Relaxed structures: AgCuCl2

In AgCuCl2 at 1.5 GPa, every Ag atom was replaced by Li or Au. Each began in the structure of AgCuCl2, and the atoms and the lattice relaxed at 1.5 GPa within its symmetry.

AgCuCl2 (R3m), at 1.5 GPa, relaxed in PBE (VASP):
{"group": "R3m", "cell": {"a": 3.859, "c": 20.764}, "sites": [["Ag", "3a", 0, 0, 0.009], ["Cl", "3a", 0, 0, 0.1301], ["Cl", "3a", 0, 0, 0.6105], ["Cu", "3a", 0, 0, 0.5005]]}

LiCuCl2 (R3m), at 1.5 GPa, relaxed in PBE (VASP):
{"group": "R3m", "cell": {"a": 3.83, "c": 18.458}, "sites": [["Cl", "3a", 0, 0, 0.3742], ["Cl", "3a", 0, 0, 0.8738], ["Cu", "3a", 0, 0, 0.5005], ["Li", "3a", 0, 0, 0.0015]]}

AuCuCl2 (R3m), at 1.5 GPa, relaxed in PBE (VASP):
{"group": "R3m", "cell": {"a": 3.652, "c": 22.134}, "sites": [["Au", "3a", 0, 0, 0.9843], ["Cl", "3a", 0, 0, 0.3954], ["Cl", "3a", 0, 0, 0.8762], ["Cu", "3a", 0, 0, 0.4942]]}
